Relaxed structures: SnGe

In SnGe, one Ge atom in 18 (next to 2 Ge and 2 Sn) was replaced by P, As or Bi. All runs used one cell of 36 atoms, in which the atoms and the lattice relaxed.

SnGe (Cm), relaxed in HSE06:
{"group": "Cm", "cell": {"a": 14.36, "b": 4.319, "c": 6.14, "beta": 115.12}, "sites": [["Ge", "2a", 0.1757, 0, 0.4143], ["Ge", "2a", 0.3257, 0, 0.3159], ["Ge", "2a", 0.3312, 0.5, 0.1018], ["Sn", "2a", 0.176, 0.5, 0.6656], ["Sn", "2a", 0.4925, 0, 0.7303], ["Sn", "2a", 0.4989, 0.5, 0.0221]]}

SnGe (Cm), relaxed in HSEsol:
{"group": "Cm", "cell": {"a": 14.218, "b": 4.275, "c": 6.08, "beta": 115.12}, "sites": [["Ge", "2a", 0.1758, 0, 0.4143], ["Ge", "2a", 0.3256, 0, 0.3155], ["Ge", "2a", 0.3312, 0.5, 0.1021], ["Sn", "2a", 0.176, 0.5, 0.6658], ["Sn", "2a", 0.4925, 0, 0.7299], ["Sn", "2a", 0.4989, 0.5, 0.0224]]}

P substituting for Ge (next to 2 Ge and 2 Sn) in SnGe (Cm), 1 in 18, relaxed in r2SCAN:
36
Lattice="-7.1723 -6.5376 0.0045 7.1723 -6.5376 -0.0045 -5.2232 0 11.0334" pbc="T T T"
Sn -0.761 -10.896 1.381
Sn -0.781 -6.517 1.412
Sn -0.781 -2.2 1.412
Ge 3.776 -8.725 1.886
Ge -3.397 -6.529 1.89
Ge 3.802 -4.358 1.863
Ge -3.874 -8.725 3.09
Ge 3.298 -6.529 3.085
P -3.878 -4.358 3.067
Sn -6.429 -8.722 3.795
Sn 0.743 -6.532 3.79
Sn -6.403 -4.358 3.778
Ge 0.056 -4.358 5.144
Ge 0.118 -8.715 5.164
Ge -7.055 -6.54 5.168
Sn -2.54 -13.048 5.375
Sn -2.54 -8.744 5.375
Sn -2.604 -4.358 5.367
Sn -3.409 -10.896 6.92
Sn -3.383 -6.566 6.907
Sn -3.383 -2.151 6.907
Ge 1.183 -8.715 7.379
Ge -5.99 -6.539 7.384
Ge 1.141 -4.358 7.368
Ge -6.498 -8.714 8.589
Ge 0.674 -6.541 8.584
Ge -6.49 -4.358 8.592
Sn -9.045 -8.715 9.326
Sn -1.873 -6.54 9.321
Sn -9.059 -4.358 9.315
Ge -2.555 -8.729 10.702
Ge -9.727 -6.525 10.706
Ge -2.523 -4.358 10.691
Sn -5.203 -8.702 10.899
Sn 1.969 -6.553 10.895
Sn -5.173 -4.358 10.895

P substituting for Ge (next to 2 Ge and 2 Sn) in SnGe (Cm), 1 in 18, relaxed in PBEsol:
36
Lattice="-7.1592 -6.5076 0.0023 7.1592 -6.5076 -0.0023 -5.2104 0 11.0123" pbc="T T T"
Sn -0.761 -10.846 1.383
Sn -0.779 -6.482 1.414
Sn -0.779 -2.195 1.414
Ge 3.769 -8.699 1.884
Ge -3.39 -6.485 1.886
Ge 3.795 -4.338 1.863
Ge -3.864 -8.678 3.082
Ge 3.295 -6.507 3.08
P -3.871 -4.338 3.065
Sn -6.414 -8.681 3.785
Sn 0.746 -6.503 3.782
Sn -6.387 -4.338 3.764
Ge 0.054 -4.338 5.134
Ge 0.12 -8.676 5.155
Ge -7.039 -6.508 5.158
Sn -2.53 -12.986 5.36
Sn -2.53 -8.706 5.36
Sn -2.6 -4.338 5.353
Sn -3.408 -10.846 6.906
Sn -3.373 -6.539 6.898
Sn -3.373 -2.138 6.898
Ge 1.184 -8.676 7.368
Ge -5.975 -6.509 7.37
Ge 1.135 -4.338 7.356
Ge -6.483 -8.672 8.573
Ge 0.676 -6.512 8.57
Ge -6.475 -4.338 8.577
Sn -9.025 -8.671 9.307
Sn -1.866 -6.513 9.304
Sn -9.042 -4.338 9.287
Ge -2.551 -8.694 10.683
Ge -9.71 -6.491 10.685
Ge -2.512 -4.338 10.67
Sn -5.194 -8.659 10.878
Sn 1.965 -6.525 10.876
Sn -5.155 -4.338 10.87

P substituting for Ge (next to 2 Ge and 2 Sn) in SnGe (Cm), 1 in 18, relaxed in HSE06:
36
Lattice="-7.1692 -6.5344 0.0059 7.1692 -6.5344 -0.0059 -5.2231 0 11.0331" pbc="T T T"
Sn -0.757 -10.891 1.381
Sn -0.78 -6.513 1.411
Sn -0.78 -2.2 1.411
Ge 3.775 -8.725 1.888
Ge -3.394 -6.522 1.894
Ge 3.804 -4.356 1.864
Ge -3.874 -8.72 3.093
Ge 3.296 -6.527 3.087
P -3.877 -4.356 3.071
Sn -6.43 -8.718 3.793
Sn 0.74 -6.529 3.787
Sn -6.398 -4.356 3.774
Ge 0.051 -4.356 5.139
Ge 0.115 -8.711 5.159
Ge -7.054 -6.536 5.165
Sn -2.54 -13.041 5.378
Sn -2.54 -8.74 5.378
Sn -2.608 -4.356 5.365
Sn -3.406 -10.891 6.918
Sn -3.38 -6.562 6.905
Sn -3.38 -2.15 6.905
Ge 1.184 -8.711 7.378
Ge -5.985 -6.536 7.384
Ge 1.142 -4.356 7.366
Ge -6.498 -8.709 8.593
Ge 0.671 -6.537 8.587
Ge -6.49 -4.356 8.597
Sn -9.046 -8.71 9.324
Sn -1.876 -6.537 9.318
Sn -9.06 -4.356 9.313
Ge -2.558 -8.726 10.698
Ge -9.727 -6.521 10.704
Ge -2.526 -4.356 10.687
Sn -5.205 -8.697 10.903
Sn 1.965 -6.55 10.897
Sn -5.173 -4.356 10.899

As substituting for Ge (next to 2 Ge and 2 Sn) in SnGe (Cm), 1 in 18, relaxed in r2SCAN:
36
Lattice="-7.188 -6.551 0.0066 7.188 -6.551 -0.0066 -5.2379 0 11.0601" pbc="T T T"
Sn -0.77 -10.918 1.381
Sn -0.771 -6.544 1.405
Sn -0.771 -2.19 1.405
Ge 3.801 -8.669 1.851
Ge -3.387 -6.617 1.857
Ge 3.805 -4.367 1.854
Ge -3.89 -8.765 3.101
Ge 3.298 -6.52 3.094
As -3.884 -4.367 3.073
Sn -6.451 -8.739 3.805
Sn 0.737 -6.546 3.799
Sn -6.482 -4.367 3.812
Ge 0.098 -8.723 5.187
Ge -7.09 -6.563 5.193
Ge 0.073 -4.367 5.168
Sn -2.559 -13.081 5.395
Sn -2.559 -8.755 5.395
Sn -2.578 -4.367 5.438
Sn -3.405 -10.918 6.944
Sn -3.403 -6.581 6.933
Sn -3.403 -2.154 6.933
Ge 1.176 -8.731 7.401
Ge -6.012 -6.554 7.407
Ge 1.161 -4.367 7.389
Ge -6.513 -8.737 8.613
Ge 0.675 -6.549 8.606
Ge -6.505 -4.367 8.613
Sn -9.068 -8.739 9.341
Sn -1.88 -6.546 9.334
Sn -9.068 -4.367 9.344
Ge -2.554 -8.736 10.708
Ge -9.742 -6.549 10.715
Ge -2.544 -4.367 10.711
Sn -5.203 -8.727 10.921
Sn 1.984 -6.558 10.914
Sn -5.197 -4.367 10.922

As substituting for Ge (next to 2 Ge and 2 Sn) in SnGe (Cm), 1 in 18, relaxed in PBEsol:
36
Lattice="-7.1748 -6.5219 0.0046 7.1748 -6.5219 -0.0046 -5.2251 0 11.0389" pbc="T T T"
Sn -0.771 -10.87 1.382
Sn -0.769 -6.511 1.406
Sn -0.769 -2.184 1.406
Ge 3.795 -8.64 1.849
Ge -3.38 -6.577 1.853
Ge 3.797 -4.348 1.854
Ge -3.88 -8.722 3.094
Ge 3.294 -6.496 3.089
As -3.876 -4.348 3.07
Sn -6.437 -8.7 3.794
Sn 0.738 -6.518 3.79
Sn -6.468 -4.348 3.799
Ge 0.1 -8.684 5.178
Ge -7.075 -6.533 5.183
Ge 0.072 -4.348 5.158
Sn -2.55 -13.021 5.38
Sn -2.55 -8.718 5.38
Sn -2.573 -4.348 5.427
Sn -3.401 -10.87 6.932
Sn -3.394 -6.555 6.924
Sn -3.394 -2.141 6.924
Ge 1.176 -8.693 7.389
Ge -5.998 -6.525 7.394
Ge 1.157 -4.348 7.377
Ge -6.498 -8.698 8.597
Ge 0.677 -6.52 8.593
Ge -6.49 -4.348 8.597
Sn -9.048 -8.698 9.321
Sn -1.873 -6.52 9.316
Sn -9.049 -4.348 9.317
Ge -2.549 -8.701 10.688
Ge -9.724 -6.517 10.692
Ge -2.534 -4.348 10.69
Sn -5.193 -8.687 10.899
Sn 1.982 -6.531 10.895
Sn -5.18 -4.348 10.897

As substituting for Ge (next to 2 Ge and 2 Sn) in SnGe (Cm), 1 in 18, relaxed in HSE06:
36
Lattice="-7.1863 -6.5472 0.0079 7.1863 -6.5472 -0.0079 -5.2386 0 11.0614" pbc="T T T"
Sn -0.768 -10.912 1.38
Sn -0.768 -6.54 1.404
Sn -0.768 -2.19 1.404
Ge 3.802 -8.669 1.852
Ge -3.384 -6.608 1.86
Ge 3.807 -4.365 1.855
Ge -3.89 -8.758 3.105
Ge 3.296 -6.518 3.097
As -3.885 -4.365 3.077
Sn -6.453 -8.734 3.804
Sn 0.734 -6.543 3.796
Sn -6.48 -4.365 3.809
Ge 0.095 -8.718 5.183
Ge -7.091 -6.559 5.191
Ge 0.069 -4.365 5.163
Sn -2.56 -13.074 5.399
Sn -2.56 -8.75 5.399
Sn -2.582 -4.365 5.439
Sn -3.403 -10.912 6.943
Sn -3.4 -6.577 6.933
Sn -3.4 -2.153 6.933
Ge 1.178 -8.727 7.4
Ge -6.008 -6.55 7.408
Ge 1.162 -4.365 7.389
Ge -6.514 -8.732 8.618
Ge 0.673 -6.545 8.61
Ge -6.506 -4.365 8.619
Sn -9.07 -8.734 9.341
Sn -1.884 -6.543 9.333
Sn -9.07 -4.365 9.341
Ge -2.558 -8.732 10.705
Ge -9.744 -6.544 10.713
Ge -2.546 -4.365 10.709
Sn -5.206 -8.722 10.926
Sn 1.981 -6.555 10.918
Sn -5.197 -4.365 10.927

Bi substituting for Ge (next to 2 Ge and 2 Sn) in SnGe (Cm), 1 in 18, relaxed in r2SCAN:
36
Lattice="-7.2311 -6.5863 0.01 7.2311 -6.5863 -0.01 -5.2743 0 11.1281" pbc="T T T"
Sn -0.803 -10.977 1.378
Sn -0.744 -6.61 1.39
Sn -0.744 -2.172 1.39
Ge 3.869 -8.551 1.766
Ge -3.362 -6.817 1.776
Ge 3.807 -4.391 1.839
Ge -3.927 -8.858 3.121
Ge 3.304 -6.51 3.111
Bi -3.899 -4.391 3.082
Sn -6.504 -8.783 3.832
Sn 0.727 -6.585 3.822
Sn 0.533 -10.977 3.883
Ge 0.047 -8.745 5.245
Ge 0.129 -4.391 5.229
Ge -7.184 -6.623 5.255
Sn -2.609 -8.782 5.441
Sn 4.622 -6.586 5.431
Sn -2.497 -4.391 5.626
Sn -3.395 -10.977 7
Sn -3.45 -6.618 6.999
Sn -3.45 -2.164 6.999
Ge 1.217 -4.391 7.448
Ge 1.162 -8.779 7.455
Ge -6.069 -6.589 7.465
Ge -6.549 -8.794 8.673
Ge 0.683 -6.574 8.663
Ge -6.547 -4.391 8.668
Sn -9.127 -8.799 9.38
Sn -1.896 -6.569 9.37
Sn -9.096 -4.391 9.41
Ge -2.553 -8.761 10.728
Ge -9.784 -6.607 10.738
Ge -2.589 -4.391 10.762
Sn -5.206 -13.163 10.979
Sn -5.206 -8.791 10.979
Sn -5.249 -4.391 10.989

Bi substituting for Ge (next to 2 Ge and 2 Sn) in SnGe (Cm), 1 in 18, relaxed in PBEsol:
36
Lattice="-7.2172 -6.5566 0.0083 7.2172 -6.5566 -0.0083 -5.2617 0 11.1056" pbc="T T T"
Sn -0.804 -10.928 1.376
Sn -0.742 -6.577 1.391
Sn -0.742 -2.165 1.391
Ge 3.862 -8.518 1.762
Ge -3.355 -6.781 1.771
Ge 3.8 -4.371 1.836
Ge -3.919 -8.816 3.117
Ge 3.298 -6.482 3.108
Bi -3.89 -4.371 3.081
Sn -6.49 -8.742 3.82
Sn 0.727 -6.556 3.812
Sn 0.53 -10.928 3.872
Ge 0.049 -8.704 5.236
Ge -7.169 -6.594 5.244
Ge 0.132 -4.371 5.218
Sn -2.601 -8.744 5.427
Sn 4.616 -6.555 5.418
Sn -2.487 -4.371 5.618
Sn -3.387 -10.928 6.989
Sn -3.444 -6.592 6.988
Sn -3.444 -2.15 6.988
Ge 1.161 -8.739 7.443
Ge 1.217 -4.371 7.436
Ge -6.056 -6.56 7.451
Ge 0.683 -6.544 8.648
Ge -6.531 -4.371 8.65
Ge -6.534 -8.755 8.657
Sn -1.89 -6.54 9.349
Sn -9.107 -8.758 9.358
Sn -9.075 -4.371 9.386
Ge -2.549 -8.725 10.704
Ge -9.767 -6.574 10.713
Ge -2.582 -4.371 10.739
Sn -5.195 -13.105 10.956
Sn -5.195 -8.751 10.956
Sn -5.234 -4.371 10.962

Bi substituting for Ge (next to 2 Ge and 2 Sn) in SnGe (Cm), 1 in 18, relaxed in HSE06:
36
Lattice="-7.2302 -6.5811 0.0106 7.2302 -6.5811 -0.0106 -5.2748 0 11.1291" pbc="T T T"
Sn -0.801 -10.968 1.377
Sn -0.742 -6.603 1.39
Sn -0.742 -2.172 1.39
Ge 3.871 -8.553 1.769
Ge -3.359 -6.803 1.78
Ge 3.81 -4.387 1.842
Ge -3.928 -8.847 3.127
Ge 3.303 -6.509 3.116
Bi -3.901 -4.387 3.088
Sn -6.506 -8.775 3.829
Sn 0.725 -6.581 3.818
Sn 0.535 -10.968 3.877
Ge 0.045 -8.739 5.241
Ge 0.124 -4.387 5.223
Ge -7.185 -6.616 5.251
Sn -2.609 -8.775 5.445
Sn 4.621 -6.581 5.434
Sn -2.501 -4.387 5.624
Sn -3.394 -10.968 6.998
Sn -3.446 -6.612 7
Sn -3.446 -2.163 7
Ge 1.217 -4.387 7.447
Ge 1.166 -8.773 7.454
Ge -6.064 -6.583 7.464
Ge -6.55 -8.786 8.678
Ge 0.68 -6.57 8.667
Ge -6.548 -4.387 8.673
Sn -9.129 -8.791 9.381
Sn -1.899 -6.565 9.37
Sn -9.1 -4.387 9.407
Ge -2.558 -8.756 10.726
Ge -9.788 -6.599 10.737
Ge -2.589 -4.387 10.76
Sn -5.209 -13.153 10.984
Sn -5.209 -8.784 10.984
Sn -5.248 -4.387 10.992

Bi substituting for Ge (next to 2 Ge and 2 Sn) in SnGe (Cm), 1 in 18, relaxed in HSEsol:
36
Lattice="-7.1516 -6.5245 0.0083 7.1516 -6.5245 -0.0083 -5.2141 0 10.9997" pbc="T T T"
Sn -0.792 -10.874 1.36
Sn -0.735 -6.548 1.373
Sn -0.735 -2.152 1.373
Ge 3.826 -8.473 1.753
Ge -3.326 -6.751 1.762
Ge 3.768 -4.35 1.823
Bi -3.853 -4.35 3.042
Ge -3.883 -8.775 3.09
Ge 3.268 -6.449 3.082
Sn 0.533 -10.874 3.834
Sn -6.434 -8.701 3.785
Sn 0.718 -6.523 3.777
Ge 0.05 -8.664 5.18
Ge -7.102 -6.56 5.188
Ge 0.125 -4.35 5.164
Sn -2.578 -8.701 5.383
Sn 4.574 -6.523 5.374
Sn -2.475 -4.35 5.558
Sn -3.354 -10.874 6.921
Sn -3.41 -6.556 6.919
Sn -3.41 -2.144 6.919
Ge 1.152 -8.697 7.374
Ge -6 -6.527 7.382
Ge 1.205 -4.35 7.366
Ge -6.475 -8.712 8.57
Ge 0.677 -6.512 8.561
Ge -6.471 -4.35 8.564
Sn -9.025 -8.717 9.271
Sn -1.874 -6.507 9.262
Sn -8.994 -4.35 9.301
Ge -2.525 -8.68 10.601
Ge -9.677 -6.544 10.61
Ge -2.56 -4.35 10.636
Sn -5.149 -13.04 10.853
Sn -5.149 -8.709 10.853
Sn -5.191 -4.35 10.864
